Relaxed structures: SrB6

In SrB6, one Sr atom in 8 was replaced by Na, K or Ba. All runs used one cell of 56 atoms, in which the atoms and the lattice relaxed.

Ba substituting for Sr in SrB6 (Pm-3m), 1 in 8, relaxed in r2SCAN (VASP):
{"group": "Pm-3m", "cell": {"a": 8.401}, "sites": [["B", "24m", 0.1022, 0.2508, 0.2508], ["B", "24m", 0.2507, 0.2507, 0.3986], ["Ba", "1a", 0, 0, 0], ["Sr", "1b", 0.5, 0.5, 0.5], ["Sr", "3c", 0, 0.5, 0.5], ["Sr", "3d", 0, 0, 0.5]]}

Ba substituting for Sr in SrB6 (Pm-3m), 1 in 8, relaxed in PBEsol (GPAW):
{"group": "Pm-3m", "cell": {"a": 8.369}, "sites": [["B", "24m", 0.1019, 0.2508, 0.2508], ["B", "24m", 0.2506, 0.2506, 0.3989], ["Ba", "1a", 0, 0, 0], ["Sr", "1b", 0.5, 0.5, 0.5], ["Sr", "3c", 0, 0.5, 0.5], ["Sr", "3d", 0, 0, 0.5]]}
